Relaxed structures: NiSb2

Films of NiSb2 with (010) faces were cut to different thicknesses. Each has the bulk's composition, and bare surfaces. The in-plane lattice was held at the bulk's, and all atoms relaxed.

NiSb2 (Pnnm), relaxed in PBEsol (VASP):
{"group": "Pnnm", "cell": {"a": 5.144, "b": 6.28, "c": 3.833}, "sites": [["Ni", "2a", 0, 0, 0], ["Sb", "4g", 0.2211, 0.3574, 0]]}

The (010) surface of NiSb2 (Pnnm), 6.3 Å film, relaxed in PBEsol (VASP):
6
Lattice="3.8327 0 0 0 5.1443 0 0 0 17.93" pbc="T T F"
Sb 0 3.9 6.58
Ni 1.916 2.662 7.553
Sb 0 1.154 8.118
Sb 1.916 3.726 9.812
Ni 0 0.09 10.377
Sb 1.916 1.328 11.35

The (010) surface of NiSb2 (Pnnm), 9.4 Å film, relaxed in PBEsol (VASP):
9
Lattice="3.8327 0 0 0 5.1443 0 0 0 21.0696" pbc="T T F"
Sb 0 3.62 6.53
Ni 1.916 2.439 7.604
Sb 0 0.893 8.139
Sb 1.916 3.733 9.669
Ni 0 0 10.535
Sb 1.916 1.412 11.401
Sb 0 4.251 12.93
Ni 1.916 2.706 13.466
Sb 0 1.524 14.54

The (010) surface of NiSb2 (Pnnm), 12.6 Å film, relaxed in PBEsol (VASP):
12
Lattice="3.8327 0 0 0 5.1443 0 0 0 24.2092" pbc="T T F"
Sb 0 3.766 6.486
Ni 1.916 2.566 7.553
Sb 0 1.03 8.126
Sb 1.916 3.843 9.64
Ni 0 0.107 10.55
Sb 1.916 1.547 11.42
Sb 0 4.12 12.789
Ni 1.916 2.679 13.659
Sb 0 1.271 14.569
Sb 1.916 3.602 16.083
Ni 0 5.138 16.656
Sb 1.916 1.194 17.723

The (010) surface of NiSb2 (Pnnm), 15.7 Å film, relaxed in PBEsol (VASP):
15
Lattice="3.8327 0 0 0 5.1443 0 0 0 27.3489" pbc="T T F"
Sb 0 3.641 6.496
Ni 1.916 2.442 7.558
Sb 0 0.906 8.132
Sb 1.916 3.722 9.64
Ni 0 5.128 10.56
Sb 1.916 1.425 11.426
Sb 0 4.003 12.789
Ni 1.916 2.572 13.674
Sb 0 1.141 14.56
Sb 1.916 3.719 15.923
Ni 0 0.017 16.789
Sb 1.916 1.422 17.709
Sb 0 4.238 19.217
Ni 1.916 2.703 19.791
Sb 0 1.504 20.853
